Relaxed structures: Cs2KRhCl6

Films of Cs2KRhCl6 with (110) faces were cut to different thicknesses. Each has the bulk's composition, and bare surfaces. Indices refer to the conventional cell of the ordered crystal (Fm-3m). The in-plane lattice was held at the bulk's, and all atoms relaxed.

Cs2KRhCl6 (Fm-3m), relaxed in HSE06 (our DFT code):
{"group": "Fm-3m", "cell": {"a": 10.723}, "sites": [["Cl", "24e", 0, 0, 0.2812], ["Cs", "8c", 0.25, 0.25, 0.25], ["K", "4a", 0, 0, 0], ["Rh", "4b", 0, 0, 0.5]]}

Cs2KRhCl6 (Fm-3m), relaxed in LDA (SIESTA):
{"group": "Fm-3m", "cell": {"a": 10.268}, "sites": [["Cl", "24e", 0, 0, 0.2749], ["Cs", "8c", 0.25, 0.25, 0.25], ["K", "4a", 0, 0, 0], ["Rh", "4b", 0, 0, 0.5]]}

The (110) surface of Cs2KRhCl6 (Fm-3m), 7.4 Å film, relaxed in HSE06 (our DFT code):
20
Lattice="7.583 0 0 0 10.724 0 0 0 20.0104" pbc="T T F"
Cl 2.14 0 6.728
Cl 5.443 0 6.728
K 3.792 5.362 7.825
Rh 3.792 0 8.349
Cs 0 2.279 8.312
Cl 3.792 2.359 8.313
Cs 0 8.445 8.312
Cl 3.792 8.365 8.313
Cl 1.655 5.362 9.914
Cl 5.928 5.362 9.914
Cl 2.137 0 10.096
Cl 5.447 0 10.096
Cl 0 3.003 11.697
Cs 3.792 3.083 11.698
Rh 0 5.362 11.662
Cs 3.792 7.641 11.698
Cl 0 7.721 11.697
K 0 0 12.186
Cl 1.652 5.362 13.282
Cl 5.931 5.362 13.282

The (110) surface of Cs2KRhCl6 (Fm-3m), 7.4 Å film, relaxed in PBEsol (our DFT code):
20
Lattice="7.4401 0 0 0 10.5218 0 0 0 20.0104" pbc="T T F"
Cl 2.077 0 6.77
Cl 5.363 0 6.77
K 3.72 5.261 7.802
Cl 3.72 2.338 8.343
Cl 3.72 8.184 8.343
Rh 3.72 0 8.388
Cs 0 2.234 8.362
Cs 0 8.288 8.362
Cl 1.64 5.261 9.894
Cl 5.8 5.261 9.894
Cl 2.08 0 10.117
Cl 5.36 0 10.117
Cs 3.72 3.027 11.648
Rh 0 5.261 11.622
Cs 3.72 7.495 11.648
Cl 0 2.923 11.667
Cl 0 7.598 11.667
K 0 0 12.208
Cl 1.643 5.261 13.24
Cl 5.797 5.261 13.24

The (110) surface of Cs2KRhCl6 (Fm-3m), 7.4 Å film, relaxed in r2SCAN (our DFT code):
20
Lattice="7.529 0 0 0 10.6476 0 0 0 20.0104" pbc="T T F"
Cl 2.105 0 6.719
Cl 5.424 0 6.719
K 3.764 5.324 7.783
Rh 3.764 0 8.348
Cs 0 2.284 8.33
Cl 3.764 2.367 8.31
Cl 3.764 8.28 8.31
Cs 0 8.363 8.33
Cl 1.663 5.324 9.904
Cl 5.866 5.324 9.904
Cl 2.102 0 10.107
Cl 5.427 0 10.107
Cl 0 2.957 11.7
Cs 3.764 3.039 11.68
Rh 0 5.324 11.662
Cs 3.764 7.608 11.68
Cl 0 7.691 11.7
K 0 0 12.227
Cl 1.66 5.324 13.291
Cl 5.869 5.324 13.291

The (110) surface of Cs2KRhCl6 (Fm-3m), 7.4 Å film, relaxed in LDA (SIESTA):
20
Lattice="7.26 0 0 0 10.2672 0 0 0 20.0104" pbc="T T F"
Cl 1.987 0 6.825
Cl 5.273 0 6.825
K 3.63 5.134 7.746
Rh 3.63 0 8.434
Cs 0 2.216 8.414
Cl 3.63 2.324 8.376
Cl 3.63 7.943 8.376
Cs 0 8.052 8.414
Cl 1.634 5.134 9.853
Cl 5.626 5.134 9.853
Cl 1.996 0 10.158
Cl 5.264 0 10.158
Cl 0 2.81 11.635
Cs 3.63 2.918 11.596
Rh 0 5.134 11.576
Cs 3.63 7.349 11.596
Cl 0 7.458 11.635
K 0 0 12.265
Cl 1.643 5.134 13.185
Cl 5.617 5.134 13.185

The (110) surface of Cs2KRhCl6 (Fm-3m), 11.2 Å film, relaxed in HSE06 (our DFT code):
30
Lattice="7.583 0 0 0 10.724 0 0 0 23.7305" pbc="T T F"
Cl 2.124 0 6.498
Cl 5.459 0 6.498
Rh 3.792 0 8.108
Cl 3.792 2.365 8.126
K 3.792 5.362 8.095
Cl 3.792 8.359 8.126
Cs 0 2.261 8.154
Cs 0 8.463 8.154
Cl 2.128 0 9.815
Cl 5.455 0 9.815
Cl 1.643 5.362 10.181
Cl 5.94 5.362 10.181
K 0 0 11.865
Cs 3.792 2.643 11.865
Cl 0 3.018 11.865
Rh 0 5.362 11.865
Cl 0 7.706 11.865
Cs 3.792 8.081 11.865
Cl 1.643 5.362 13.55
Cl 5.94 5.362 13.55
Cl 2.128 0 13.915
Cl 5.455 0 13.915
Rh 3.792 0 15.623
Cs 0 2.261 15.576
Cl 3.792 2.365 15.605
K 3.792 5.362 15.635
Cl 3.792 8.359 15.605
Cs 0 8.463 15.576
Cl 2.124 0 17.232
Cl 5.459 0 17.232

The (110) surface of Cs2KRhCl6 (Fm-3m), 11.2 Å film, relaxed in PBEsol (our DFT code):
30
Lattice="7.4401 0 0 0 10.5218 0 0 0 23.7305" pbc="T T F"
Cl 2.055 0 6.588
Cl 5.385 0 6.588
K 3.72 5.261 8.102
Rh 3.72 0 8.189
Cl 3.72 2.34 8.21
Cl 3.72 8.182 8.21
Cs 0 2.225 8.262
Cs 0 8.297 8.262
Cl 2.082 0 9.88
Cl 5.358 0 9.88
Cl 1.632 5.261 10.193
Cl 5.808 5.261 10.193
K 0 0 11.865
Cs 3.72 2.611 11.865
Cl 0 2.936 11.865
Rh 0 5.261 11.865
Cl 0 7.585 11.865
Cs 3.72 7.911 11.865
Cl 1.632 5.261 13.538
Cl 5.808 5.261 13.538
Cl 2.082 0 13.85
Cl 5.358 0 13.85
Rh 3.72 0 15.541
Cs 0 2.225 15.468
Cl 3.72 2.34 15.521
Cl 3.72 8.182 15.521
Cs 0 8.297 15.468
K 3.72 5.261 15.629
Cl 2.055 0 17.143
Cl 5.385 0 17.143

The (110) surface of Cs2KRhCl6 (Fm-3m), 11.2 Å film, relaxed in r2SCAN (our DFT code):
30
Lattice="7.529 0 0 0 10.6476 0 0 0 23.7305" pbc="T T F"
Cl 2.085 0 6.522
Cl 5.444 0 6.522
K 3.764 5.324 8.048
Rh 3.764 0 8.137
Cs 0 2.279 8.217
Cl 3.764 2.371 8.163
Cl 3.764 8.277 8.163
Cs 0 8.369 8.217
Cl 2.104 0 9.855
Cl 5.425 0 9.855
Cl 1.653 5.324 10.172
Cl 5.875 5.324 10.172
K 0 0 11.865
Cs 3.764 2.639 11.865
Cl 0 2.972 11.865
Rh 0 5.324 11.865
Cl 0 7.675 11.865
Cs 3.764 8.009 11.865
Cl 1.653 5.324 13.558
Cl 5.875 5.324 13.558
Cl 2.104 0 13.876
Cl 5.425 0 13.876
Cs 0 2.279 15.513
Cs 0 8.369 15.513
Rh 3.764 0 15.594
Cl 3.764 2.371 15.567
Cl 3.764 8.277 15.567
K 3.764 5.324 15.683
Cl 2.085 0 17.209
Cl 5.444 0 17.209

The (110) surface of Cs2KRhCl6 (Fm-3m), 11.2 Å film, relaxed in LDA (SIESTA):
30
Lattice="7.26 0 0 0 10.2672 0 0 0 23.7305" pbc="T T F"
Cl 1.949 0 6.708
Cl 5.311 0 6.708
K 3.63 5.134 8.07
Rh 3.63 0 8.287
Cl 3.63 2.324 8.328
Cl 3.63 7.943 8.328
Cs 0 2.225 8.408
Cs 0 8.042 8.408
Cl 2.018 0 9.973
Cl 5.242 0 9.973
Cl 1.629 5.134 10.196
Cl 5.631 5.134 10.196
K 0 0 11.865
Cs 3.63 2.574 11.865
Cl 0 2.826 11.865
Rh 0 5.134 11.865
Cl 0 7.442 11.865
Cs 3.63 7.693 11.865
Cl 1.629 5.134 13.534
Cl 5.631 5.134 13.534
Cl 2.018 0 13.757
Cl 5.242 0 13.757
Cs 0 2.225 15.322
Cs 0 8.042 15.322
Rh 3.63 0 15.443
Cl 3.63 2.324 15.403
Cl 3.63 7.943 15.403
K 3.63 5.134 15.66
Cl 1.949 0 17.022
Cl 5.311 0 17.022

The (110) surface of Cs2KRhCl6 (Fm-3m), 14.9 Å film, relaxed in HSE06 (our DFT code):
40
Lattice="7.583 0 0 0 10.724 0 0 0 27.4506" pbc="T T F"
Cl 2.132 0 6.549
Cl 5.451 0 6.549
K 3.792 5.362 7.903
Rh 3.792 0 8.165
Cs 0 2.267 8.176
Cl 3.792 2.362 8.171
Cl 3.792 8.362 8.171
Cs 0 8.457 8.176
Cl 2.121 0 9.881
Cl 5.462 0 9.881
Cl 1.645 5.362 9.976
Cl 5.938 5.362 9.976
Cl 0 3.016 11.688
Rh 0 5.362 11.66
Cl 0 7.708 11.688
Cs 3.792 2.67 11.772
Cs 3.792 8.054 11.772
K 0 0 12.021
Cl 1.654 5.362 13.319
Cl 5.929 5.362 13.319
Cl 2.137 0 14.132
Cl 5.446 0 14.132
K 3.792 5.362 15.429
Cs 0 2.692 15.679
Cs 0 8.032 15.679
Rh 3.792 0 15.791
Cl 3.792 2.346 15.762
Cl 3.792 8.378 15.762
Cl 2.147 0 17.475
Cl 5.436 0 17.475
Cl 1.67 5.362 17.57
Cl 5.913 5.362 17.57
Cl 0 3 19.28
Cs 3.792 3.095 19.275
Rh 0 5.362 19.286
Cs 3.792 7.629 19.275
Cl 0 7.724 19.28
K 0 0 19.548
Cl 1.659 5.362 20.902
Cl 5.924 5.362 20.902

The (110) surface of Cs2KRhCl6 (Fm-3m), 14.9 Å film, relaxed in PBEsol (our DFT code):
40
Lattice="7.4401 0 0 0 10.5218 0 0 0 27.4506" pbc="T T F"
Cl 2.067 0 6.669
Cl 5.373 0 6.669
K 3.72 5.261 7.925
Rh 3.72 0 8.28
Cs 0 2.228 8.301
Cl 3.72 2.339 8.287
Cl 3.72 8.183 8.287
Cs 0 8.293 8.301
Cl 2.069 0 9.977
Cl 5.371 0 9.977
Cl 1.637 5.261 10.008
Cl 5.803 5.261 10.008
Cl 0 2.934 11.714
Rh 0 5.261 11.677
Cl 0 7.588 11.714
Cs 3.72 2.635 11.797
Cs 3.72 7.887 11.797
K 0 0 12.071
Cl 1.636 5.261 13.327
Cl 5.804 5.261 13.327
Cl 2.084 0 14.124
Cl 5.356 0 14.124
K 3.72 5.261 15.379
Cl 3.72 2.327 15.737
Cs 0 2.626 15.654
Cs 0 7.896 15.654
Cl 3.72 8.195 15.737
Rh 3.72 0 15.774
Cl 2.083 0 17.443
Cl 5.357 0 17.443
Cl 1.651 5.261 17.474
Cl 5.789 5.261 17.474
Cs 3.72 3.033 19.15
Cs 3.72 7.489 19.15
Cl 0 2.922 19.163
Rh 0 5.261 19.17
Cl 0 7.6 19.163
K 0 0 19.526
Cl 1.653 5.261 20.782
Cl 5.787 5.261 20.782

The (110) surface of Cs2KRhCl6 (Fm-3m), 14.9 Å film, relaxed in r2SCAN (our DFT code):
40
Lattice="7.529 0 0 0 10.6476 0 0 0 27.4506" pbc="T T F"
Cl 2.095 0 6.576
Cl 5.434 0 6.576
K 3.764 5.324 7.879
Rh 3.764 0 8.2
Cs 0 2.278 8.232
Cl 3.764 2.369 8.214
Cl 3.764 8.279 8.214
Cs 0 8.369 8.232
Cl 2.093 0 9.924
Cl 5.436 0 9.924
Cl 1.659 5.324 9.993
Cl 5.87 5.324 9.993
Cl 0 2.969 11.72
Rh 0 5.324 11.682
Cl 0 7.678 11.72
Cs 3.764 2.655 11.803
Cs 3.764 7.992 11.803
K 0 0 12.028
Cl 1.655 5.324 13.35
Cl 5.873 5.324 13.35
Cl 2.109 0 14.101
Cl 5.42 0 14.101
K 3.764 5.324 15.423
Cs 0 2.668 15.647
Cs 0 7.979 15.647
Cl 3.764 2.354 15.731
Cl 3.764 8.293 15.731
Rh 3.764 0 15.768
Cl 2.106 0 17.457
Cl 5.423 0 17.457
Cl 1.672 5.324 17.526
Cl 5.857 5.324 17.526
Cl 0 2.955 19.237
Cs 3.764 3.045 19.219
Cs 3.764 7.602 19.219
Cl 0 7.693 19.237
Rh 0 5.324 19.251
K 0 0 19.572
Cl 1.669 5.324 20.874
Cl 5.86 5.324 20.874

The (110) surface of Cs2KRhCl6 (Fm-3m), 14.9 Å film, relaxed in LDA (SIESTA):
40
Lattice="7.26 0 0 0 10.2672 0 0 0 27.4506" pbc="T T F"
Cl 1.971 0 6.829
Cl 5.289 0 6.829
K 3.63 5.134 7.939
Rh 3.63 0 8.427
Cs 0 2.221 8.466
Cl 3.63 2.325 8.451
Cl 3.63 7.942 8.451
Cs 0 8.046 8.466
Cl 1.995 0 10.114
Cl 5.265 0 10.114
Cl 1.642 5.134 10.055
Cl 5.618 5.134 10.055
Rh 0 5.134 11.712
Cl 0 2.821 11.773
Cl 0 7.446 11.773
Cs 3.63 2.573 11.879
Cs 3.63 7.694 11.879
K 0 0 12.128
Cl 1.614 5.134 13.36
Cl 5.646 5.134 13.36
Cl 2.016 0 14.09
Cl 5.244 0 14.09
K 3.63 5.134 15.322
Cs 0 2.56 15.572
Cs 0 7.707 15.572
Rh 3.63 0 15.738
Cl 3.63 2.312 15.677
Cl 3.63 7.955 15.677
Cl 1.635 5.134 17.337
Cl 5.625 5.134 17.337
Cl 1.988 0 17.396
Cl 5.272 0 17.396
Cl 0 2.808 19
Cs 3.63 2.912 18.984
Rh 0 5.134 19.024
Cs 3.63 7.355 18.984
Cl 0 7.459 19
K 0 0 19.512
Cl 1.659 5.134 20.622
Cl 5.601 5.134 20.622
